Relaxed structures: YHfP2

In YHfP2, every Hf atom was replaced by Ti, Zr or Nb. Each began in the structure of YHfP2, and the atoms and the lattice relaxed within its symmetry.

YHfP2 (R-3m), relaxed in LDA (GPAW):
{"group": "R-3m", "cell": {"a": 3.757, "c": 18.63}, "sites": [["Hf", "3b", 0, 0, 0.5], ["P", "6c", 0, 0, 0.2442], ["Y", "3a", 0, 0, 0]]}

YHfP2 (R-3m), relaxed in rMS-RPBEl (VASP):
{"group": "R-3m", "cell": {"a": 3.828, "c": 18.981}, "sites": [["Hf", "3b", 0, 0, 0.5], ["P", "6c", 0, 0, 0.2435], ["Y", "3a", 0, 0, 0]]}

YHfP2 (R-3m), relaxed in HSE06 (our DFT code):
{"group": "R-3m", "cell": {"a": 3.818, "c": 18.929}, "sites": [["Hf", "3b", 0, 0, 0.5], ["P", "6c", 0, 0, 0.244], ["Y", "3a", 0, 0, 0]]}

YTiP2 (R-3m), relaxed in PBEsol (our DFT code):
{"group": "R-3m", "cell": {"a": 3.702, "c": 18.298}, "sites": [["P", "6c", 0, 0, 0.2396], ["Ti", "3b", 0, 0, 0.5], ["Y", "3a", 0, 0, 0]]}

YTiP2 (R-3m), relaxed in LDA (GPAW):
{"group": "R-3m", "cell": {"a": 3.672, "c": 18.157}, "sites": [["P", "6c", 0, 0, 0.2398], ["Ti", "3b", 0, 0, 0.5], ["Y", "3a", 0, 0, 0]]}

YTiP2 (R-3m), relaxed in r2SCAN+SOC (our DFT code):
{"group": "R-3m", "cell": {"a": 3.75, "c": 18.509}, "sites": [["P", "6c", 0, 0, 0.2398], ["Ti", "3b", 0, 0, 0.5], ["Y", "3a", 0, 0, 0]]}

YTiP2 (R-3m), relaxed in rMS-RPBEl (VASP):
{"group": "R-3m", "cell": {"a": 3.761, "c": 18.517}, "sites": [["P", "6c", 0, 0, 0.2397], ["Ti", "3b", 0, 0, 0.5], ["Y", "3a", 0, 0, 0]]}

YTiP2 (R-3m), relaxed in HSE06 (our DFT code):
{"group": "R-3m", "cell": {"a": 3.725, "c": 18.419}, "sites": [["P", "6c", 0, 0, 0.2394], ["Ti", "3b", 0, 0, 0.5], ["Y", "3a", 0, 0, 0]]}

YZrP2 (R-3m), relaxed in LDA (GPAW):
{"group": "R-3m", "cell": {"a": 3.775, "c": 18.719}, "sites": [["P", "6c", 0, 0, 0.2452], ["Y", "3a", 0, 0, 0], ["Zr", "3b", 0, 0, 0.5]]}

YZrP2 (R-3m), relaxed in r2SCAN+SOC (our DFT code):
{"group": "R-3m", "cell": {"a": 3.852, "c": 19.08}, "sites": [["P", "6c", 0, 0, 0.2449], ["Y", "3a", 0, 0, 0], ["Zr", "3b", 0, 0, 0.5]]}

YZrP2 (R-3m), relaxed in rMS-RPBEl (VASP):
{"group": "R-3m", "cell": {"a": 3.856, "c": 19.11}, "sites": [["P", "6c", 0, 0, 0.2449], ["Y", "3a", 0, 0, 0], ["Zr", "3b", 0, 0, 0.5]]}

YZrP2 (R-3m), relaxed in HSE06 (our DFT code):
{"group": "R-3m", "cell": {"a": 3.831, "c": 19.024}, "sites": [["P", "6c", 0, 0, 0.2449], ["Y", "3a", 0, 0, 0], ["Zr", "3b", 0, 0, 0.5]]}

YNbP2 (R-3m), unstable to distortion according to a learned potential, relaxed in PBEsol (our DFT code):
{"group": "R-3m", "cell": {"a": 3.707, "c": 18.493}, "sites": [["Nb", "3b", 0, 0, 0.5], ["P", "6c", 0, 0, 0.2417], ["Y", "3a", 0, 0, 0]]}

YNbP2 (R-3m), unstable to distortion according to a learned potential, relaxed in LDA (GPAW):
{"group": "R-3m", "cell": {"a": 3.68, "c": 18.361}, "sites": [["Nb", "3b", 0, 0, 0.5], ["P", "6c", 0, 0, 0.2419], ["Y", "3a", 0, 0, 0]]}

YNbP2 (R-3m), unstable to distortion according to a learned potential, relaxed in r2SCAN+SOC (our DFT code):
{"group": "R-3m", "cell": {"a": 3.751, "c": 18.686}, "sites": [["Nb", "3b", 0, 0, 0.5], ["P", "6c", 0, 0, 0.2416], ["Y", "3a", 0, 0, 0]]}

YNbP2 (R-3m), unstable to distortion according to a learned potential, relaxed in rMS-RPBEl (VASP):
{"group": "R-3m", "cell": {"a": 3.749, "c": 18.692}, "sites": [["Nb", "3b", 0, 0, 0.5], ["P", "6c", 0, 0, 0.2414], ["Y", "3a", 0, 0, 0]]}

YNbP2 (R-3m), unstable to distortion according to a learned potential, relaxed in HSE06 (our DFT code):
{"group": "R-3m", "cell": {"a": 3.72, "c": 18.646}, "sites": [["Nb", "3b", 0, 0, 0.5], ["P", "6c", 0, 0, 0.2415], ["Y", "3a", 0, 0, 0]]}

YNbP2 (R-3m), held on the lattice of YHfP2, relaxed in r2SCAN (our DFT code):
{"group": "R-3m", "cell": {"a": 3.827, "c": 18.971}, "sites": [["Nb", "3b", 0, 0, 0.5], ["P", "6c", 0, 0, 0.2412], ["Y", "3a", 0, 0, 0]]}

YNbP2 (R-3m), held on the lattice of YHfP2, relaxed in PBEsol (our DFT code):
{"group": "R-3m", "cell": {"a": 3.785, "c": 18.769}, "sites": [["Nb", "3b", 0, 0, 0.5], ["P", "6c", 0, 0, 0.2412], ["Y", "3a", 0, 0, 0]]}

YNbP2 (R-3m), held on the lattice of YHfP2, relaxed in LDA (GPAW):
{"group": "R-3m", "cell": {"a": 3.757, "c": 18.63}, "sites": [["Nb", "3b", 0, 0, 0.5], ["P", "6c", 0, 0, 0.2413], ["Y", "3a", 0, 0, 0]]}

YNbP2 (R-3m), held on the lattice of YHfP2, relaxed in r2SCAN+SOC (our DFT code):
{"group": "R-3m", "cell": {"a": 3.825, "c": 18.967}, "sites": [["Nb", "3b", 0, 0, 0.5], ["P", "6c", 0, 0, 0.2412], ["Y", "3a", 0, 0, 0]]}

YNbP2 (R-3m), held on the lattice of YHfP2, relaxed in rMS-RPBEl (VASP):
{"group": "R-3m", "cell": {"a": 3.828, "c": 18.981}, "sites": [["Nb", "3b", 0, 0, 0.5], ["P", "6c", 0, 0, 0.2409], ["Y", "3a", 0, 0, 0]]}

YNbP2 (R-3m), held on the lattice of YHfP2, relaxed in HSE06 (our DFT code):
{"group": "R-3m", "cell": {"a": 3.818, "c": 18.929}, "sites": [["Nb", "3b", 0, 0, 0.5], ["P", "6c", 0, 0, 0.2409], ["Y", "3a", 0, 0, 0]]}
